Relaxed structures: Ag4Al7

In Ag4Al7, one Ag atom in 12 (site 2 of 4) was replaced by Li, Mg or Zn. All runs used one cell of 33 atoms, in which the atoms and the lattice relaxed.

Ag4Al7 (P1), relaxed in HSE06:
33
Lattice="-1.4845 3.9571 6.3339 -5.6733 1.973 -6.3679 -7.3138 -6.1166 0.038" pbc="T T T"
Al -11.299 -2.118 -5.152
Al -6.788 -0.063 -4.618
Ag -9.601 -0.08 -3.911
Al -5.036 1.97 -3.44
Ag -7.777 -2.089 -2.867
Ag -7.725 1.926 -2.891
Al -10.658 -2.124 -2.207
Al -3.397 -0.023 -2.221
Al -6.131 -0.068 -1.7
Al -6.079 3.947 -1.724
Al -8.986 -4.134 -1.098
Al -8.934 -0.118 -1.122
Al -4.504 -2.065 -0.48
Al -11.714 -0.15 -0.49
Al -4.452 1.951 -0.504
Ag -7.271 -2.106 -0.008
Ag -7.219 1.91 -0.032
Ag -10.088 -2.16 0.609
Ag -2.826 -0.058 0.595
Ag -10.036 1.856 0.585
Al -5.574 -0.075 1.192
Al -5.522 3.94 1.168
Al -8.324 -0.122 1.74
Al -8.376 -4.137 1.764
Ag -11.137 -0.138 2.447
Ag -3.875 1.963 2.433
Al -6.625 -2.104 2.942
Al -6.573 1.911 2.918
Ag -9.314 -2.148 3.491
Al -4.933 -0.081 4.137
Al -7.667 -0.127 4.658
Al -3.209 1.924 5.222
Ag -1.494 3.952 6.312

Ag4Al7 (P1), relaxed in HISS:
33
Lattice="-1.4866 3.9523 6.3194 -5.6681 1.9693 -6.3495 -7.3066 -6.103 0.0381" pbc="T T T"
Al -11.287 -2.112 -5.138
Al -6.77 -0.06 -4.598
Ag -9.593 -0.078 -3.904
Al -5.035 1.966 -3.428
Ag -7.779 -2.083 -2.854
Ag -7.728 1.925 -2.877
Al -10.655 -2.118 -2.199
Al -3.399 -0.024 -2.214
Al -6.123 -0.066 -1.695
Al -6.073 3.942 -1.717
Al -8.984 -4.124 -1.092
Al -8.933 -0.116 -1.115
Al -4.5 -2.06 -0.485
Al -11.706 -0.146 -0.492
Al -4.45 1.949 -0.507
Ag -7.265 -2.1 -0.007
Ag -7.214 1.909 -0.03
Ag -10.074 -2.152 0.612
Ag -2.818 -0.057 0.597
Ag -10.024 1.857 0.589
Al -5.569 -0.073 1.189
Al -5.518 3.935 1.166
Al -8.307 -0.116 1.744
Al -8.357 -4.124 1.766
Ag -11.13 -0.134 2.438
Ag -3.874 1.961 2.423
Al -6.622 -2.098 2.937
Al -6.572 1.911 2.914
Ag -9.316 -2.139 3.488
Al -4.936 -0.08 4.128
Al -7.661 -0.122 4.647
Al -3.214 1.923 5.212
Ag -1.495 3.947 6.297

Li substituting for Ag (site 2 of 4) in Ag4Al7 (P1), 1 in 12, relaxed in r2SCAN:
33
Lattice="-1.5287 3.948 6.2423 -5.64 1.9825 -6.2373 -7.2613 -6.0387 0.0621" pbc="T T T"
Al -11.204 -2.043 -4.999
Al -6.751 -0.033 -4.489
Ag -9.519 -0.078 -3.797
Al -5.013 1.969 -3.353
Li -7.851 -2.041 -2.797
Ag -7.71 1.954 -2.794
Al -3.383 -0.019 -2.201
Al -10.646 -2.065 -2.121
Al -6.13 -0.048 -1.66
Al -6.088 3.954 -1.667
Al -8.916 -0.05 -1.065
Al -8.928 -4.074 -1.04
Al -4.468 -2.028 -0.469
Al -4.467 1.943 -0.488
Al -11.692 -0.066 -0.441
Ag -7.243 -2.034 -0.061
Ag -7.155 5.903 0.038
Ag -7.179 1.962 0.052
Ag -10.036 -2.087 0.621
Ag -2.807 -0.019 0.57
Ag -9.978 1.891 0.63
Al -5.541 -0.063 1.208
Al -5.501 3.953 1.186
Al -8.322 -4.054 1.778
Al -8.282 -0.076 1.773
Ag -3.906 1.96 2.393
Ag -11.082 -0.053 2.471
Al -6.597 -2.055 2.919
Al -6.624 1.932 2.913
Ag -9.295 -2.079 3.485
Al -4.942 -0.045 4.074
Al -7.683 -0.065 4.6
Al -3.229 1.945 5.142

Li substituting for Ag (site 2 of 4) in Ag4Al7 (P1), 1 in 12, relaxed in PBEsol:
33
Lattice="-1.5087 3.9324 6.2446 -5.6111 1.9774 -6.2523 -7.2225 -6.0308 0.0585" pbc="T T T"
Al -11.148 -2.042 -5.017
Al -6.746 -0.037 -4.517
Ag -9.462 -0.083 -3.802
Al -4.984 1.966 -3.376
Li -7.807 -2.041 -2.817
Ag -7.658 1.943 -2.814
Al -3.352 -0.015 -2.207
Al -10.572 -2.065 -2.129
Al -6.094 -0.051 -1.672
Al -6.048 3.94 -1.679
Al -8.864 -4.07 -1.052
Al -8.848 -0.055 -1.082
Al -4.427 1.934 -0.471
Al -4.43 -2.028 -0.448
Al -11.61 -0.076 -0.43
Ag -7.205 -2.034 -0.08
Ag -7.138 1.95 0.029
Ag -7.112 5.881 0.014
Ag -9.981 -2.092 0.624
Ag -2.794 -0.023 0.576
Ag -9.92 1.873 0.625
Al -5.509 -0.068 1.203
Al -5.463 3.937 1.18
Al -8.309 -4.056 1.764
Al -8.261 -0.092 1.755
Ag -3.875 1.95 2.402
Ag -11.008 -0.061 2.472
Al -6.557 -2.057 2.909
Al -6.583 1.918 2.894
Ag -9.234 -2.086 3.476
Al -4.894 -0.05 4.073
Al -7.631 -0.077 4.596
Al -3.189 1.934 5.136

Li substituting for Ag (site 2 of 4) in Ag4Al7 (P1), 1 in 12, relaxed in HSE06:
33
Lattice="-1.4367 3.9436 6.3934 -5.6352 1.9458 -6.4484 -7.2592 -6.1135 0.0087" pbc="T T T"
Al -11.19 -2.129 -5.228
Al -6.741 -0.098 -4.666
Ag -9.475 -0.141 -3.945
Al -4.994 1.945 -3.504
Li -7.833 -2.107 -2.928
Ag -7.664 1.91 -2.939
Al -3.374 -0.034 -2.273
Al -10.59 -2.141 -2.239
Al -6.1 -0.099 -1.773
Al -6.012 3.915 -1.767
Al -8.874 -0.135 -1.16
Al -8.913 -4.151 -1.128
Al -4.453 -2.074 -0.507
Al -11.611 -0.152 -0.531
Al -4.412 1.91 -0.523
Ag -7.206 -2.103 -0.153
Ag -7.113 1.889 -0.057
Ag -7.066 5.85 -0.065
Ag -9.982 -2.167 0.595
Ag -2.785 -0.056 0.589
Ag -9.892 1.805 0.596
Al -5.497 -0.113 1.189
Al -5.433 3.918 1.163
Al -8.289 -4.13 1.74
Al -8.21 -0.141 1.754
Ag -3.855 1.949 2.44
Ag -10.986 -0.12 2.478
Al -6.544 -2.111 2.929
Al -6.552 1.881 2.92
Ag -9.225 -2.165 3.498
Al -4.864 -0.083 4.16
Al -7.589 -0.134 4.638
Al -3.156 1.908 5.264

Li substituting for Ag (site 2 of 4) in Ag4Al7 (P1), 1 in 12, relaxed in HISS:
33
Lattice="-1.4381 3.9394 6.3727 -5.6322 1.9424 -6.4249 -7.2558 -6.1037 0.0087" pbc="T T T"
Al -11.184 -2.127 -5.209
Al -6.727 -0.096 -4.643
Ag -9.471 -0.141 -3.939
Al -4.995 1.942 -3.487
Li -7.83 -2.104 -2.915
Ag -7.671 1.906 -2.924
Al -3.377 -0.035 -2.263
Al -10.589 -2.139 -2.231
Al -6.097 -0.1 -1.764
Al -6.008 3.91 -1.76
Al -8.876 -0.135 -1.156
Al -8.915 -4.145 -1.123
Al -4.453 -2.07 -0.511
Al -11.608 -0.151 -0.537
Al -4.413 1.907 -0.524
Ag -7.204 -2.1 -0.145
Ag -7.11 1.887 -0.053
Ag -7.064 5.844 -0.064
Ag -9.973 -2.162 0.595
Ag -2.778 -0.056 0.591
Ag -9.885 1.803 0.594
Al -5.493 -0.113 1.186
Al -5.43 3.915 1.159
Al -8.274 -4.119 1.741
Al -8.196 -0.137 1.755
Ag -3.851 1.948 2.427
Ag -10.985 -0.121 2.462
Al -6.543 -2.106 2.925
Al -6.549 1.882 2.914
Ag -9.23 -2.157 3.489
Al -4.868 -0.082 4.148
Al -7.586 -0.13 4.624
Al -3.162 1.907 5.247

Mg substituting for Ag (site 2 of 4) in Ag4Al7 (P1), 1 in 12, relaxed in r2SCAN:
33
Lattice="-1.5522 3.9557 6.2328 -5.6758 1.9959 -6.2219 -7.3186 -6.0582 0.0797" pbc="T T T"
Ag -5.664 1.983 -6.2
Al -11.288 -2.047 -4.966
Al -6.773 0.008 -4.501
Ag -9.612 -0.035 -3.794
Al -5.052 1.984 -3.339
Mg -7.923 -2.046 -2.793
Ag -7.762 1.965 -2.778
Al -3.408 -0.018 -2.191
Al -10.76 -2.076 -2.076
Al -6.161 -0.022 -1.637
Al -6.149 3.965 -1.649
Al -9.014 -4.111 -1.009
Al -8.996 -0.015 -1.038
Al -4.511 -2.03 -0.46
Al -4.499 1.956 -0.468
Al -11.781 -0.066 -0.406
Ag -7.297 -2.05 -0.027
Ag -7.245 1.964 0.065
Ag -10.111 -2.095 0.633
Ag -2.827 -0.023 0.57
Ag -10.075 1.915 0.634
Al -5.58 -0.059 1.216
Al -5.548 3.965 1.186
Al -8.392 -4.071 1.8
Al -8.326 -0.114 1.757
Ag -3.923 1.967 2.395
Ag -11.205 -0.09 2.469
Al -6.652 -2.078 2.936
Al -6.646 1.939 2.909
Ag -9.368 -2.086 3.49
Al -4.993 -0.046 4.073
Al -7.735 -0.098 4.623
Al -3.268 1.948 5.13

Mg substituting for Ag (site 2 of 4) in Ag4Al7 (P1), 1 in 12, relaxed in PBEsol:
33
Lattice="-1.5415 3.9403 6.2263 -5.6541 1.9906 -6.2213 -7.2939 -6.047 0.0811" pbc="T T T"
Al -11.25 -2.043 -4.963
Al -6.774 0.013 -4.517
Ag -9.571 -0.033 -3.789
Al -5.03 1.981 -3.348
Mg -7.895 -2.045 -2.802
Ag -7.724 1.951 -2.785
Al -3.384 -0.017 -2.192
Al -10.715 -2.073 -2.07
Al -6.127 3.953 -1.651
Al -6.138 -0.021 -1.636
Al -8.968 -4.111 -1.012
Al -8.948 -0.013 -1.044
Al -4.484 -2.029 -0.438
Al -11.723 -0.075 -0.381
Al -4.473 1.947 -0.448
Ag -7.275 -2.049 -0.04
Ag -7.187 5.915 0.019
Ag -7.221 1.96 0.054
Ag -10.076 -2.104 0.639
Ag -2.82 -0.023 0.574
Ag -10.038 1.903 0.632
Al -5.561 -0.062 1.213
Al -5.522 3.949 1.184
Al -8.321 -0.133 1.737
Al -8.396 -4.072 1.791
Ag -3.9 1.955 2.404
Ag -11.155 -0.1 2.47
Al -6.626 -2.078 2.924
Al -6.618 1.927 2.893
Ag -9.326 -2.087 3.481
Al -4.961 -0.05 4.068
Al -7.703 -0.112 4.624
Al -3.24 1.94 5.117

Mg substituting for Ag (site 2 of 4) in Ag4Al7 (P1), 1 in 12, relaxed in HSE06:
33
Lattice="-1.534 3.9654 6.3084 -5.7129 1.9954 -6.3198 -7.3576 -6.0919 0.0616" pbc="T T T"
Al -11.358 -2.07 -5.065
Al -6.809 -0.005 -4.584
Ag -9.653 -0.042 -3.862
Al -5.073 1.986 -3.399
Mg -7.963 -2.067 -2.855
Ag -7.784 1.961 -2.851
Al -3.425 -0.022 -2.217
Al -10.807 -2.1 -2.117
Al -6.186 -0.035 -1.674
Al -6.167 3.968 -1.691
Al -9.042 -0.031 -1.079
Al -9.065 -4.142 -1.047
Al -4.535 -2.047 -0.468
Al -4.52 1.954 -0.48
Al -11.833 -0.085 -0.434
Ag -7.346 -2.067 -0.078
Ag -7.285 1.96 0.014
Ag -7.251 5.94 -0.021
Ag -10.158 -2.122 0.629
Ag -2.839 -0.025 0.582
Ag -10.112 1.896 0.632
Al -5.602 -0.068 1.215
Al -5.568 3.971 1.179
Al -8.344 -0.13 1.75
Al -8.421 -4.099 1.789
Ag -3.929 1.972 2.428
Ag -11.241 -0.107 2.482
Al -6.661 1.936 2.927
Al -6.663 -2.095 2.958
Ag -9.383 -2.107 3.491
Al -4.997 -0.054 4.128
Al -7.748 -0.115 4.665
Al -3.269 1.947 5.187

Mg substituting for Ag (site 2 of 4) in Ag4Al7 (P1), 1 in 12, relaxed in HISS:
33
Lattice="-1.5309 3.96 6.2986 -5.7046 1.9895 -6.3087 -7.3456 -6.0799 0.0584" pbc="T T T"
Al -11.338 -2.069 -5.059
Al -6.789 -0.007 -4.57
Ag -9.638 -0.044 -3.863
Al -5.066 1.981 -3.39
Mg -7.95 -2.063 -2.849
Ag -7.782 1.956 -2.842
Al -3.423 -0.023 -2.213
Al -10.791 -2.096 -2.117
Al -6.176 -0.037 -1.672
Al -6.154 3.96 -1.689
Al -9.034 -0.035 -1.078
Al -9.057 -4.132 -1.048
Al -4.529 -2.042 -0.476
Al -4.515 1.95 -0.487
Al -11.817 -0.084 -0.444
Ag -7.333 -2.065 -0.072
Ag -7.273 1.955 0.013
Ag -7.241 5.929 -0.021
Ag -10.138 -2.116 0.629
Ag -2.831 -0.025 0.585
Ag -10.092 1.893 0.63
Al -5.592 -0.067 1.212
Al -5.559 3.964 1.176
Al -8.396 -4.089 1.788
Al -8.322 -0.125 1.752
Ag -3.921 1.97 2.419
Ag -11.221 -0.106 2.47
Al -6.65 1.934 2.925
Al -6.653 -2.089 2.953
Ag -9.377 -2.102 3.488
Al -4.992 -0.054 4.121
Al -7.735 -0.111 4.654
Al -3.268 1.945 5.18

Zn substituting for Ag (site 2 of 4) in Ag4Al7 (P1), 1 in 12, relaxed in r2SCAN:
33
Lattice="-1.5359 3.9389 6.2213 -5.6506 1.9926 -6.222 -7.2773 -6.0382 0.0747" pbc="T T T"
Ag -5.648 1.982 -6.198
Al -11.253 -2.046 -4.994
Al -6.768 -0.034 -4.469
Ag -9.546 -0.075 -3.791
Al -5.025 1.979 -3.346
Zn -7.805 -2.034 -2.762
Ag -7.73 1.958 -2.78
Al -3.389 -0.008 -2.188
Al -10.647 -2.06 -2.123
Al -6.139 -0.037 -1.651
Al -6.095 3.952 -1.664
Al -8.921 -0.06 -1.071
Al -8.95 -4.052 -1.043
Al -4.491 -2.027 -0.462
Al -4.46 1.955 -0.48
Al -11.708 -0.069 -0.435
Ag -7.254 -2.039 -0.001
Ag -7.2 1.946 0.056
Ag -10.064 -2.073 0.62
Ag -2.82 -0.042 0.573
Ag -10.02 1.905 0.618
Al -5.56 -0.055 1.213
Al -5.526 3.952 1.182
Al -8.36 -4.059 1.785
Al -8.324 -0.065 1.773
Ag -3.906 1.963 2.385
Ag -11.109 -0.056 2.455
Al -6.621 -2.067 2.918
Al -6.631 1.93 2.904
Ag -9.321 -2.083 3.484
Al -4.958 -0.061 4.057
Al -7.705 -0.077 4.592
Al -3.24 1.931 5.131

Zn substituting for Ag (site 2 of 4) in Ag4Al7 (P1), 1 in 12, relaxed in PBEsol:
33
Lattice="-1.5314 3.9268 6.2071 -5.6308 1.9892 -6.2086 -7.2531 -6.0228 0.0773" pbc="T T T"
Ag -5.633 1.978 -6.191
Al -11.219 -2.037 -4.981
Al -6.772 -0.031 -4.469
Ag -9.509 -0.075 -3.772
Al -5.006 1.977 -3.345
Zn -7.782 -2.031 -2.764
Ag -7.696 1.949 -2.78
Al -3.365 -0.006 -2.186
Al -10.605 -2.054 -2.111
Al -6.078 3.942 -1.657
Al -6.118 -0.031 -1.645
Al -8.878 -0.051 -1.071
Al -8.906 -4.047 -1.04
Al -4.437 1.948 -0.457
Al -4.467 -2.022 -0.444
Al -11.659 -0.069 -0.41
Ag -7.235 -2.03 -0.014
Ag -7.183 1.947 0.05
Ag -10.033 -2.071 0.626
Ag -2.816 -0.045 0.579
Ag -9.992 1.899 0.621
Al -5.544 -0.054 1.211
Al -5.506 3.942 1.18
Al -8.365 -4.054 1.777
Al -8.321 -0.073 1.76
Ag -3.887 1.956 2.389
Ag -11.068 -0.057 2.46
Al -6.598 -2.063 2.908
Al -6.61 1.925 2.89
Ag -9.283 -2.078 3.471
Al -4.929 -0.059 4.045
Al -7.678 -0.084 4.587
Al -3.215 1.928 5.111

Zn substituting for Ag (site 2 of 4) in Ag4Al7 (P1), 1 in 12, relaxed in HSE06:
33
Lattice="-1.5207 3.9531 6.2907 -5.6846 1.996 -6.3112 -7.3166 -6.0809 0.0613" pbc="T T T"
Al -11.32 -2.069 -5.083
Al -6.798 -0.042 -4.547
Ag -9.587 -0.083 -3.844
Al -5.042 1.987 -3.401
Ag -7.751 1.962 -2.85
Zn -7.85 -2.058 -2.827
Al -10.698 -2.087 -2.152
Al -3.405 -0.01 -2.21
Al -6.164 -0.044 -1.687
Al -6.113 3.96 -1.696
Al -9.002 -4.094 -1.071
Al -8.966 -0.07 -1.102
Al -4.518 -2.047 -0.468
Al -11.757 -0.087 -0.453
Al -4.479 1.954 -0.484
Ag -7.303 -2.06 -0.057
Ag -7.24 1.943 0.008
Ag -10.111 -2.102 0.621
Ag -2.834 -0.053 0.589
Ag -10.059 1.894 0.622
Al -5.584 -0.066 1.213
Al -5.544 3.963 1.177
Al -8.391 -4.092 1.777
Al -8.341 -0.088 1.765
Ag -3.911 1.971 2.414
Ag -11.144 -0.074 2.474
Al -6.634 -2.091 2.939
Al -6.642 1.928 2.919
Ag -9.339 -2.113 3.488
Al -4.963 -0.07 4.108
Al -7.72 -0.1 4.632
Al -3.245 1.93 5.185
Ag -1.533 3.941 6.286

Zn substituting for Ag (site 2 of 4) in Ag4Al7 (P1), 1 in 12, relaxed in HISS:
33
Lattice="-1.5196 3.9467 6.2774 -5.6761 1.9914 -6.2959 -7.3054 -6.0678 0.0605" pbc="T T T"
Al -11.302 -2.066 -5.072
Al -6.779 -0.043 -4.531
Ag -9.571 -0.084 -3.841
Al -5.036 1.982 -3.39
Zn -7.837 -2.052 -2.817
Ag -7.749 1.959 -2.839
Al -3.404 -0.011 -2.203
Al -10.683 -2.082 -2.149
Al -6.155 -0.047 -1.684
Al -6.1 3.952 -1.692
Al -8.994 -4.081 -1.07
Al -8.958 -0.073 -1.1
Al -4.513 -2.043 -0.472
Al -11.742 -0.085 -0.46
Al -4.473 1.951 -0.49
Ag -7.294 -2.056 -0.053
Ag -7.229 1.937 0.007
Ag -10.094 -2.095 0.623
Ag -2.826 -0.052 0.591
Ag -10.039 1.891 0.626
Al -5.576 -0.065 1.21
Al -5.537 3.956 1.175
Al -8.369 -4.08 1.777
Al -8.322 -0.084 1.768
Ag -3.905 1.969 2.404
Ag -11.127 -0.071 2.465
Al -6.626 -2.084 2.934
Al -6.633 1.926 2.915
Ag -9.335 -2.107 3.485
Al -4.961 -0.069 4.1
Al -7.709 -0.095 4.62
Al -3.246 1.926 5.177
Ag -1.532 3.937 6.271
